Trigonal Pt3NiAl6 from first principles

The starting structure is that of Pt2Al3 (P-3m1), with 1/4 of the Pt replaced by Ni in one ordered arrangement.

Method
Structure relaxed by PBEsol in a DFT program. Relaxed separately: the machine-learned potential PET-OMat-S and r2SCAN.

Computing times, on virtual CPUs of a shared Intel Xeon (Granite Rapids) server
Method | k-points | One run
PBEsol | 9×9×3 | 48 s on 1 CPU
r2SCAN | 9×9×3 | 58 s on 1 CPU
PET-OMat-S | n/a | under 1 s on 1 CPU
One run is the wall time to compute the 10-atom cell from scratch, at fixed geometry with those k-points, plus any analysis of its bands, orbitals and charges, which differs between methods.

The density of states is a broadened average over interpolated bands, and can be 20% or more from the value at the Fermi level itself. The properties listed below are for a state with no moment on Ni.

Structure
data_Pt3NiAl6
_symmetry_space_group_name_H-M 'P3m1'
_symmetry_Int_Tables_number 156
_cell_length_a 4.156
_cell_length_b 4.156
_cell_length_c 10.241
_cell_angle_alpha 90
_cell_angle_beta 90
_cell_angle_gamma 120
loop_
_atom_site_label
_atom_site_fract_x
_atom_site_fract_y
_atom_site_fract_z
Al1 0 0 0.0104
Al2 0.3333 0.6667 0.3131
Al3 0.6667 0.3333 0.1721
Al4 0 0 0.498
Al5 0.3333 0.6667 0.8284
Al6 0.6667 0.3333 0.6796
Ni1 0.3333 0.6667 0.076
Pt1 0.6667 0.3333 0.4145
Pt2 0.3333 0.6667 0.5825
Pt3 0.6667 0.3333 0.9253

Properties
Property | Method and value
Formation energy (eV/atom) | PBEsol gives −0.891, PET-OMat-S gives −0.891, r2SCAN gives −0.965
Bulk modulus (GPa) | PET-OMat-S gives 145
Density of states within 0.4 eV of E_F (states/eV per atom) | PBEsol gives 0.21, r2SCAN gives 0.19

Stability
At 0 K, PBEsol finds no imaginary vibration at the zone centre.